Computed properties of LaNbS4 (Cm)

The starting structure is that of TaS2 (R3m), with Ta replaced by equal parts of La and Nb in one ordered arrangement.

GPAW relaxed the cell in PBE+D3(BJ), with GPAW's PBE PAW data sets, plane waves to 450 eV, Gaussian smearing of 0.1 eV, D3(BJ) dispersion.

Computing times, on virtual CPUs of a shared server
Method | k-points | One run
PBE+D3(BJ) (GPAW) | 10×5×10 | 4.9 min on 4 CPUs
revTPSS (VASP) | 10×5×10 | not given
One run is the wall time to compute the 6-atom cell from scratch, at fixed geometry with those k-points, plus any analysis of its bands, orbitals and charges, which differs between methods.

A machine-learned potential finds that this structure, once disturbed, distorts and gains at least 123 meV per atom. The density of states is a broadened average over interpolated bands, and can be 20% or more from the value at the Fermi level itself. The orbitals' densities at the program's own Fermi level add up to more than the PBE+D3(BJ) density of states. Two such values in three are over 10% too low, and some by half. The formation energy's elemental references include the S8 molecule.

The crystal is monoclinic (Cm). Its primitive cell in fractional coordinates:
a, b, c = 3.603, 6.704, 6.028 Å; α, β, γ = 102.81°, 107.39°, 90°
S 0.8921 0.3748 0.7841
S 0.6057 0.227 0.2114
S 0.3813 0.7555 0.7626
S 0.1158 0.658 0.2317
Nb 0.738 0.5624 0.4759
La 0.2681 0.0893 0.5362

Property | PBE+D3(BJ)
Formation energy (eV/atom) | −1.248
Volume per atom (Å³) | 22.52
Density of states at E_F (states/eV per atom) | 0.28

It has no band gap in PBE+D3(BJ), and the states at the Fermi level are mainly Nb d and S p.